Relaxed structures: SiO2

One point defect at a time was put into SiO2: O vacancy (site 3 of 3); F interstitial. The perfect cell has 36 atoms. Its lattice was held, and the atoms relaxed.

A neutral O vacancy (site 3 of 3) in SiO2 (C2221), 36-atom cell, relaxed in LDA (VASP):
35
Lattice="0 0 8.1412 7.3674 4.4242 0 -7.3674 4.4242 0" pbc="T T T"
O -3.895 4.424 0
O 0.923 4.424 0
O 5.84 4.424 0
O 1.703 6.92 0.254
O -0.784 2.489 0.439
Si -2.024 1.461 0.476
Si 0.472 5.904 0.465
O -3.202 6.895 0.521
Si -4.411 5.825 0.613
O 4.835 5.82 1.992
O 0.045 5.948 2.011
O -4.841 5.593 2.143
Si 4.397 5.927 3.53
Si -0.381 5.956 3.559
O 3.041 6.803 3.571
O 0.589 1.896 3.749
Si -5.34 5.558 3.683
O -1.871 6.561 3.72
O -0.321 4.424 4.071
O 4.149 4.424 4.071
O -1.871 2.287 4.421
O 0.589 6.953 4.392
Si -5.34 3.29 4.458
O 3.041 2.045 4.571
Si -0.381 2.893 4.582
Si 4.397 2.921 4.611
O -4.841 3.256 5.998
O 0.045 2.901 6.13
O 4.835 3.028 6.149
Si -4.411 3.023 7.529
O -3.202 1.954 7.621
Si 0.472 2.944 7.676
O -0.784 6.36 7.702
Si -2.024 7.388 7.665
O 1.703 1.929 7.887

A neutral F interstitial in SiO2 (C2221), 36-atom cell, spin-polarized, relaxed in LDA (VASP):
37
Lattice="0 0 8.1412 7.3674 4.4242 0 -7.3674 4.4242 0" pbc="T T T"
O 0.988 4.263 0.142
O 5.913 4.192 0.203
O -3.003 6.521 0.202
O -0.71 2.278 0.29
O 2.074 6.589 0.333
O -4.219 4.205 0.399
Si 0.652 5.802 0.45
Si -1.938 1.266 0.527
Si -4.393 5.801 0.551
O 0.053 5.921 1.933
O 4.949 5.839 2.045
O 2.627 1.657 2.087
Si -0.457 5.952 3.458
O -1.747 6.92 3.528
Si 2.07 1.576 3.592
O 0.798 2.56 3.627
Si 4.492 5.941 3.583
O -4.11 2.538 3.698
O -5.766 4.52 4.019
O -0.893 4.494 3.996
O 4.016 4.493 4.104
O 0.734 6.502 4.377
O -1.636 2.015 4.485
O 3.231 2.057 4.61
Si 4.514 3.036 4.576
Si -0.415 3.063 4.564
Si 1.998 7.477 4.569
O 5.152 3.131 6.046
O 0.129 3.132 6.074
O 2.282 7.463 6.142
F -2.81 3.753 6.703
Si -4.107 2.985 7.436
Si 0.534 2.876 7.6
O -0.459 6.349 7.555
Si -1.799 7.247 7.56
O 1.796 1.872 7.702
O 4.192 6.047 7.67
